Relaxed structures: GeSb2S2Te2

One point defect at a time was put into GeSb2S2Te2: Sb-on-S antisite (6-fold site); Sb vacancy (site 1 of 2); Te vacancy (3-fold site). The perfect cell has 28 atoms. Its lattice was held, and the atoms relaxed.

A neutral Sb-on-S antisite (6-fold site) in GeSb2S2Te2 (R3m), 28-atom cell, relaxed in rVV10:
{"group": "R3m", "cell": {"a": 8.28, "c": 40.035}, "sites": [["Ge", "3a", 0, 0, 0.4375], ["Ge", "9b", 0.1682, 0.3364, 0.7691], ["S", "3a", 0, 0, 0.1303], ["S", "9b", 0.0064, 0.5032, 0.1305], ["S", "9b", 0.0079, 0.504, 0.2889], ["Sb", "3a", 0, 0, 0.2869], ["Sb", "3a", 0, 0, 0.5771], ["Sb", "3a", 0, 0, 0.9996], ["Sb", "9b", 0.0066, 0.5033, 0.572], ["Sb", "9b", 0.172, 0.344, 0.3309], ["Te", "3a", 0, 0, 0.7158], ["Te", "3a", 0, 0, 0.8571], ["Te", "9b", 0.167, 0.3339, 0.044], ["Te", "9b", 0.1686, 0.3373, 0.1965]]}

A neutral Sb vacancy (site 1 of 2) in GeSb2S2Te2 (R3m), 28-atom cell, spin-polarized, relaxed in rVV10:
{"group": "R3m", "cell": {"a": 8.28, "c": 40.035}, "sites": [["Ge", "3a", 0, 0, 0.4285], ["Ge", "9b", 0.0069, 0.5035, 0.4384], ["S", "3a", 0, 0, 0.1347], ["S", "3a", 0, 0, 0.2886], ["S", "9b", 0.1739, 0.3478, 0.4638], ["S", "9b", 0.1752, 0.3505, 0.6225], ["Sb", "3a", 0, 0, 0.9887], ["Sb", "9b", 0.0051, 0.5025, 0.9984], ["Sb", "9b", 0.1703, 0.3406, 0.9051], ["Te", "3a", 0, 0, 0.7108], ["Te", "3a", 0, 0, 0.8629], ["Te", "9b", 0.1674, 0.3348, 0.0448], ["Te", "9b", 0.1757, 0.3514, 0.1971]]}

A neutral Te vacancy (3-fold site) in GeSb2S2Te2 (R3m), 28-atom cell, relaxed in rVV10:
27
Lattice="4.1398 -7.1703 0 -4.1398 -7.1703 0 0 4.7802 -13.3449" pbc="T T T"
Te -0.013 -7.176 -11.669
Te -2.084 -3.592 -11.634
Te 2.093 -3.589 -11.617
Te 0.005 0.025 -11.616
Ge -0.014 -4.767 -9.18
Ge -2.061 -1.215 -9.18
Ge 2.073 -1.196 -9.175
Ge -0.003 2.392 -9.158
S 0.014 -9.587 -8.108
S 2.058 -5.98 -8.11
S -2.079 -5.948 -8.11
S -0.028 -2.405 -8.108
Te 0.042 -7.145 -5.425
Te 2.011 -3.582 -5.415
Te -0.028 -0.046 -5.415
Sb 2.16 -8.701 -3.785
Sb -0.255 -4.521 -3.784
Sb -2 -8.322 -3.722
Sb -0.125 -12.018 -3.541
S 2.239 -5.874 -1.986
S -0.056 -2.426 -1.888
S -0.014 -9.59 -1.763
S -2.103 -5.968 -1.762
Sb -2.029 -10.759 -0.186
Sb -4.123 -7.13 -0.18
Sb -2.061 -3.58 -0.151
Sb -0.032 -7.186 -0.005
